Relaxed structures: Ir4Cu3O12

In Ir4Cu3O12, one Ir atom in 8 was replaced by Mn, Fe or Rh. All runs used one cell of 38 atoms, in which the atoms and the lattice relaxed.

Ir4Cu3O12 (Im-3), relaxed in HSE12s:
{"group": "Im-3", "cell": {"a": 7.288}, "sites": [["Cu", "6b", 0, 0, 0.5], ["Ir", "8c", 0.25, 0.25, 0.25], ["O", "24g", 0, 0.1734, 0.32]]}

Mn substituting for Ir in Ir4Cu3O12 (Im-3), 1 in 8, spin-polarized, relaxed in r2SCAN:
{"group": "R-3", "cell": {"a": 10.347, "c": 12.751}, "sites": [["Cu", "18f", 0.0043, 0.5014, 0.7485], ["Ir", "3b", 0, 0, 0.5], ["Ir", "9d", 0, 0.5, 0.5], ["Ir", "9e", 0, 0.5, 0], ["Mn", "3a", 0, 0, 0], ["O", "18f", 0.0109, 0.8444, 0.4165], ["O", "18f", 0.0156, 0.8509, 0.9201], ["O", "18f", 0.0465, 0.7832, 0.7045], ["O", "18f", 0.0465, 0.7788, 0.2033]]}

Mn substituting for Ir in Ir4Cu3O12 (Im-3), 1 in 8, spin-polarized, relaxed in PBEsol (doubtful):
{"group": "R-3", "cell": {"a": 10.308, "c": 12.744}, "sites": [["Cu", "18f", 0.0049, 0.5017, 0.7486], ["Ir", "3b", 0, 0, 0.5], ["Ir", "9d", 0, 0.5, 0.5], ["Ir", "9e", 0, 0.5, 0], ["Mn", "3a", 0, 0, 0], ["O", "18f", 0.0116, 0.8465, 0.415], ["O", "18f", 0.0168, 0.8528, 0.9192], ["O", "18f", 0.0461, 0.782, 0.705], ["O", "18f", 0.0464, 0.7793, 0.204]]}

Fe substituting for Ir in Ir4Cu3O12 (Im-3), 1 in 8, spin-polarized, relaxed in r2SCAN:
{"group": "R-3", "cell": {"a": 10.39, "c": 12.732}, "sites": [["Cu", "18f", 0.0031, 0.5003, 0.7494], ["Fe", "3a", 0, 0, 0], ["Ir", "3b", 0, 0, 0.5], ["Ir", "9d", 0, 0.5, 0.5], ["Ir", "9e", 0, 0.5, 0], ["O", "18f", 0.0116, 0.843, 0.4179], ["O", "18f", 0.0152, 0.845, 0.9185], ["O", "18f", 0.0465, 0.7846, 0.2027], ["O", "18f", 0.0469, 0.7816, 0.7032]]}

Fe substituting for Ir in Ir4Cu3O12 (Im-3), 1 in 8, spin-polarized, relaxed in PBEsol (doubtful):
{"group": "R-3", "cell": {"a": 10.333, "c": 12.725}, "sites": [["Cu", "18f", 0.0044, 0.5011, 0.7489], ["Fe", "3a", 0, 0, 0], ["Ir", "3b", 0, 0, 0.5], ["Ir", "9d", 0, 0.5, 0.5], ["Ir", "9e", 0, 0.5, 0], ["O", "18f", 0.0122, 0.8459, 0.4161], ["O", "18f", 0.0171, 0.8503, 0.919], ["O", "18f", 0.0458, 0.781, 0.7045], ["O", "18f", 0.0461, 0.7826, 0.204]]}

Rh substituting for Ir in Ir4Cu3O12 (Im-3), 1 in 8, spin-polarized, relaxed in r2SCAN (doubtful):
{"group": "R-3", "cell": {"a": 10.416, "c": 12.705}, "sites": [["Cu", "18f", 0.0009, 0.5007, 0.2496], ["Ir", "3a", 0, 0, 0], ["Ir", "9d", 0, 0.5, 0.5], ["Ir", "9e", 0, 0.5, 0], ["O", "18f", 0.0132, 0.1698, 0.9191], ["O", "18f", 0.0148, 0.1723, 0.4195], ["O", "18f", 0.0461, 0.2618, 0.2032], ["O", "18f", 0.0464, 0.2619, 0.7027], ["Rh", "3b", 0, 0, 0.5]]}

Rh substituting for Ir in Ir4Cu3O12 (Im-3), 1 in 8, spin-polarized, relaxed in PBEsol (doubtful):
{"group": "R-3", "cell": {"a": 10.387, "c": 12.683}, "sites": [["Cu", "18f", 0.0011, 0.5008, 0.2489], ["Ir", "3a", 0, 0, 0], ["Ir", "9d", 0, 0.5, 0.5], ["Ir", "9e", 0, 0.5, 0], ["O", "18f", 0.0132, 0.1666, 0.9161], ["O", "18f", 0.0173, 0.1757, 0.4232], ["O", "18f", 0.0443, 0.2596, 0.2053], ["O", "18f", 0.0461, 0.2624, 0.7032], ["Rh", "3b", 0, 0, 0.5]]}
